SnBiSe (P3m1)

The starting structure is a calculated one from the Alexandria database (agm002019464).

How was it computed?
Structure relaxed by r2SCAN+rVV10 in our DFT code. Also run on that structure: the hybrid HISS+SOC (our DFT code) and mTASK (VASP). Relaxed separately: rVV10 (our DFT code).

Computing times, on virtual CPUs of a shared AMD EPYC server
Method | k-points | One run
r2SCAN+rVV10 (our DFT code) | 7×7×2 | 38 s on 1 CPU
r2SCAN+rVV10 (VASP) | 7×7×2 | not given
rVV10 (our DFT code) | 7×7×2 | 24 s on 1 CPU
SCAN (VASP) | 7×7×2 | not given
mTASK (VASP) | 7×7×2 | not given
HISS+SOC (our DFT code) | 5×5×2 | 3.5 min on 4 CPUs
HSE06 (VASP) | 5×5×2 | not given
HSE06 (our DFT code) | 5×5×2 | 79 s on 1 CPU
One run is the wall time to compute the 6-atom cell from scratch, at fixed geometry with those k-points, plus any analysis of its bands, orbitals and charges, which differs between methods. Semilocal runs correct the energies, forces and stresses of HISS+SOC (our DFT code), HSE06 (VASP) and HSE06 (our DFT code) for a coarse k-mesh, and a single run's time leaves them out.

HISS is a doubly range-separated hybrid on PBE, with exact exchange only at middle range. mTASK is a more strongly nonlocal form of the meta-GGA TASK, made for the gaps of low-dimensional materials.

What does the calculation predict?
Property | Method and value
Band gap (eV) | r2SCAN+rVV10 gives 0.14, rVV10 gives 0.10, HISS+SOC gives 0.00, mTASK gives 0.47
Formation energy (eV/atom) | r2SCAN+rVV10 gives −0.261, rVV10 gives −0.280
Volume per atom (Å³) | r2SCAN+rVV10 gives 30.19, rVV10 gives 31.90
Bulk modulus (GPa) | rVV10 gives 34
Harmonic-mean electron mass (m_e) | mTASK gives 0.153
Harmonic-mean hole mass (m_e) | mTASK gives 0.20
Shear modulus (GPa) | rVV10 gives 18
Highest TO phonon at Γ (cm⁻¹) | rVV10 gives 150

What is known of its stability?
At 0 K, rVV10 finds no imaginary vibration at the zone centre.

Where are the atoms?
The crystal is trigonal (P3m1). Its primitive cell in POSCAR format:
SnBiSe
1.0
2.1558 -3.7339 0
-4.3116 0 0
0 0 -11.2524
Se Sn Bi
2 2 2
Direct
0.3333 0.6667 0.3281
0.6667 0.3333 0.6389
0 0 0.5167
0.6667 0.3333 0.2068
0 0 0.0021
0.3333 0.6667 0.8495